Relaxed structures: Ti2VMoC4

In Ti2VMoC4, every Ti atom was replaced by Nb, Ta or W. Each began in the structure of Ti2VMoC4, and the atoms and the lattice relaxed within its symmetry.

Ti2VMoC4 (R3m), relaxed in BEEF-vdW (VASP):
{"group": "R3m", "cell": {"a": 3.035, "c": 29.88}, "sites": [["C", "3a", 0, 0, 0.1221], ["C", "3a", 0, 0, 0.3769], ["C", "3a", 0, 0, 0.6257], ["C", "3a", 0, 0, 0.8749], ["Mo", "3a", 0, 0, 0.4988], ["Ti", "3a", 0, 0, 0.0013], ["Ti", "3a", 0, 0, 0.2506], ["V", "3a", 0, 0, 0.7497]]}

Nb2VMoC4 (R3m), relaxed in PBEsol (our DFT code):
{"group": "R3m", "cell": {"a": 3.076, "c": 29.997}, "sites": [["C", "3a", 0, 0, 0.128], ["C", "3a", 0, 0, 0.3742], ["C", "3a", 0, 0, 0.6201], ["C", "3a", 0, 0, 0.8777], ["Mo", "3a", 0, 0, 0.5021], ["Nb", "3a", 0, 0, 0.7512], ["Nb", "3a", 0, 0, 0.997], ["V", "3a", 0, 0, 0.2495]]}

Nb2VMoC4 (R3m), relaxed in BEEF-vdW (VASP):
{"group": "R3m", "cell": {"a": 3.103, "c": 30.262}, "sites": [["C", "3a", 0, 0, 0.1277], ["C", "3a", 0, 0, 0.3743], ["C", "3a", 0, 0, 0.6204], ["C", "3a", 0, 0, 0.8776], ["Mo", "3a", 0, 0, 0.5018], ["Nb", "3a", 0, 0, 0.7513], ["Nb", "3a", 0, 0, 0.997], ["V", "3a", 0, 0, 0.2499]]}

Nb2VMoC4 (R3m), relaxed in HSE06 (our DFT code):
{"group": "R3m", "cell": {"a": 3.077, "c": 29.983}, "sites": [["C", "3a", 0, 0, 0.1226], ["C", "3a", 0, 0, 0.3801], ["C", "3a", 0, 0, 0.6254], ["C", "3a", 0, 0, 0.8722], ["Mo", "3a", 0, 0, 0.4996], ["Nb", "3a", 0, 0, 0.0038], ["Nb", "3a", 0, 0, 0.2474], ["V", "3a", 0, 0, 0.7488]]}

Ta2VMoC4 (R3m), relaxed in PBEsol (our DFT code):
{"group": "R3m", "cell": {"a": 3.076, "c": 29.944}, "sites": [["C", "3a", 0, 0, 0.1224], ["C", "3a", 0, 0, 0.3794], ["C", "3a", 0, 0, 0.6257], ["C", "3a", 0, 0, 0.8726], ["Mo", "3a", 0, 0, 0.4983], ["Ta", "3a", 0, 0, 0.0032], ["Ta", "3a", 0, 0, 0.2485], ["V", "3a", 0, 0, 0.7499]]}

Ta2VMoC4 (R3m), relaxed in BEEF-vdW (VASP):
{"group": "R3m", "cell": {"a": 3.105, "c": 30.21}, "sites": [["C", "3a", 0, 0, 0.1225], ["C", "3a", 0, 0, 0.3792], ["C", "3a", 0, 0, 0.6256], ["C", "3a", 0, 0, 0.8729], ["Mo", "3a", 0, 0, 0.4986], ["Ta", "3a", 0, 0, 0.0033], ["Ta", "3a", 0, 0, 0.2483], ["V", "3a", 0, 0, 0.7496]]}

Ta2VMoC4 (R3m), relaxed in HSE06 (our DFT code):
{"group": "R3m", "cell": {"a": 3.079, "c": 29.954}, "sites": [["C", "3a", 0, 0, 0.1226], ["C", "3a", 0, 0, 0.3796], ["C", "3a", 0, 0, 0.6255], ["C", "3a", 0, 0, 0.8727], ["Mo", "3a", 0, 0, 0.4995], ["Ta", "3a", 0, 0, 0.0039], ["Ta", "3a", 0, 0, 0.2474], ["V", "3a", 0, 0, 0.7489]]}

W2VMoC4 (R3m), unstable to distortion according to a learned potential, relaxed in PBEsol (our DFT code):
{"group": "R3m", "cell": {"a": 3.03, "c": 29.811}, "sites": [["C", "3a", 0, 0, 0.122], ["C", "3a", 0, 0, 0.3778], ["C", "3a", 0, 0, 0.6261], ["C", "3a", 0, 0, 0.8744], ["Mo", "3a", 0, 0, 0.4974], ["V", "3a", 0, 0, 0.75], ["W", "3a", 0, 0, 0.0025], ["W", "3a", 0, 0, 0.2498]]}

W2VMoC4 (R3m), unstable to distortion according to a learned potential, relaxed in BEEF-vdW (VASP):
{"group": "R3m", "cell": {"a": 3.058, "c": 30.089}, "sites": [["C", "3a", 0, 0, 0.1221], ["C", "3a", 0, 0, 0.3776], ["C", "3a", 0, 0, 0.6261], ["C", "3a", 0, 0, 0.8746], ["Mo", "3a", 0, 0, 0.4974], ["V", "3a", 0, 0, 0.75], ["W", "3a", 0, 0, 0.0024], ["W", "3a", 0, 0, 0.2498]]}

W2VMoC4 (R3m), unstable to distortion according to a learned potential, relaxed in HSE06 (our DFT code):
{"group": "R3m", "cell": {"a": 3.026, "c": 29.796}, "sites": [["C", "3a", 0, 0, 0.1219], ["C", "3a", 0, 0, 0.378], ["C", "3a", 0, 0, 0.6261], ["C", "3a", 0, 0, 0.8744], ["Mo", "3a", 0, 0, 0.4974], ["V", "3a", 0, 0, 0.7501], ["W", "3a", 0, 0, 0.0025], ["W", "3a", 0, 0, 0.2497]]}

W2VMoC4 (R3m), held on the lattice of Ti2VMoC4, relaxed in r2SCAN (our DFT code):
{"group": "R3m", "cell": {"a": 3.027, "c": 29.793}, "sites": [["C", "3a", 0, 0, 0.1253], ["C", "3a", 0, 0, 0.3739], ["C", "3a", 0, 0, 0.6224], ["C", "3a", 0, 0, 0.878], ["Mo", "3a", 0, 0, 0.5026], ["V", "3a", 0, 0, 0.25], ["W", "3a", 0, 0, 0.7502], ["W", "3a", 0, 0, 0.9976]]}

W2VMoC4 (R3m), held on the lattice of Ti2VMoC4, relaxed in PBEsol (our DFT code):
{"group": "R3m", "cell": {"a": 3.006, "c": 29.586}, "sites": [["C", "3a", 0, 0, 0.1218], ["C", "3a", 0, 0, 0.3781], ["C", "3a", 0, 0, 0.6261], ["C", "3a", 0, 0, 0.8742], ["Mo", "3a", 0, 0, 0.4974], ["V", "3a", 0, 0, 0.75], ["W", "3a", 0, 0, 0.0026], ["W", "3a", 0, 0, 0.2498]]}

W2VMoC4 (R3m), held on the lattice of Ti2VMoC4, relaxed in BEEF-vdW (VASP):
{"group": "R3m", "cell": {"a": 3.035, "c": 29.88}, "sites": [["C", "3a", 0, 0, 0.1256], ["C", "3a", 0, 0, 0.3739], ["C", "3a", 0, 0, 0.6222], ["C", "3a", 0, 0, 0.8781], ["Mo", "3a", 0, 0, 0.5026], ["V", "3a", 0, 0, 0.25], ["W", "3a", 0, 0, 0.7502], ["W", "3a", 0, 0, 0.9975]]}

W2VMoC4 (R3m), held on the lattice of Ti2VMoC4, relaxed in HSE06 (our DFT code):
{"group": "R3m", "cell": {"a": 3.008, "c": 29.551}, "sites": [["C", "3a", 0, 0, 0.1218], ["C", "3a", 0, 0, 0.3782], ["C", "3a", 0, 0, 0.6261], ["C", "3a", 0, 0, 0.8742], ["Mo", "3a", 0, 0, 0.4974], ["V", "3a", 0, 0, 0.7501], ["W", "3a", 0, 0, 0.0025], ["W", "3a", 0, 0, 0.2497]]}
